Relaxed structures: Sn3GeO8

One point defect at a time was put into Sn3GeO8: O vacancy (site 3 of 3); Sn vacancy (site 1 of 2). The perfect cell has 24 atoms. Its lattice was held, and the atoms relaxed.

A neutral O vacancy (site 3 of 3) in Sn3GeO8 (Immm), 24-atom cell, relaxed in PBEsol (Quantum ESPRESSO):
23
Lattice="-6.2633 0 0 0 -6.6308 0 0 0 6.6446" pbc="T T T"
O -4.833 -3.391 0.428
O -1.43 -3.391 0.428
Sn -4.754 -6.502 1.661
Sn -1.509 -6.502 1.661
O -3.132 -5.253 1.661
Sn -3.132 -3.235 1.661
Ge 0 -3.138 1.661
O 0 -1.356 1.661
O -3.132 -1.223 1.661
O -4.833 -3.391 2.894
O -1.43 -3.391 2.894
O -4.589 -0.023 3.747
O -1.675 -0.023 3.747
O -3.132 -4.678 4.983
O 0 -4.654 4.983
Sn -4.703 -3.353 4.983
Sn -1.56 -3.353 4.983
O -3.132 -2.017 4.983
O 0 -2.048 4.983
Ge -3.132 -0.019 4.983
Sn 0 -0.036 4.983
O -4.589 -0.023 6.22
O -1.675 -0.023 6.22
